Hexagonal AlNO4 from first principles

This crystal was built from AlPO4 (P63mc) by replacing P by N.

Method
Structure relaxed by PBE in the program Quantum ESPRESSO. Also run on that structure: the hybrid HSE03 (VASP) and r2SCAN (VASP). Relaxed separately: the machine-learned potential SevenNet-l3i5.

Computing times, on virtual CPUs of a shared server
Method | k-points | One run
PBE (Quantum ESPRESSO) | 6×6×3 | 2.3 min on 1 CPU
r2SCAN (VASP) | 6×6×3 | not given
HSE03 (VASP) | 4×4×2 | not given
SevenNet-l3i5 | n/a | under 1 s on 1 CPU
One run is the wall time to compute the 12-atom cell from scratch, at fixed geometry with those k-points, plus any analysis of its bands, orbitals and charges, which differs between methods.

A machine-learned potential finds that this structure, once disturbed, distorts and gains at least 211 meV per atom.

Structure
The crystal is hexagonal (P63mc). Its primitive cell in extended XYZ format, in Å:
12
Lattice="2.5208 -4.3661 0 2.5208 4.3661 0 0 0 8.1987" pbc="T T T"
O 1.418 2.092 4.036
O 1.418 -2.092 8.135
O 3.624 -2.092 8.135
O 2.521 1.455 2.233
O 2.521 -1.455 6.332
O 2.521 0.182 4.036
O 3.624 2.092 4.036
O 2.521 -0.182 8.135
Al 2.521 1.455 0.499
Al 2.521 -1.455 4.599
N 2.521 -1.455 7.681
N 2.521 1.455 3.582

Al has 4 O at 1.73 Å; N has 4 O at 1.35 Å.

Stability
At 0 K, SevenNet-l3i5 finds it unstable, with imaginary vibration at the zone centre (down to 166i cm⁻¹).

Properties
Band gap (eV): PBE gives 4.30, HSE03 gives 6.09, r2SCAN gives 4.91
Formation energy (eV/atom): PBE gives −0.739
Volume per atom (Å³): PBE gives 15.04, SevenNet-l3i5 gives 15.33
Harmonic-mean electron mass (m_e): PBE gives 0.709, r2SCAN gives 0.676

In PBE the gap is direct; the valence edge is mainly O p; the conduction edge is mainly Al s, O s and N s.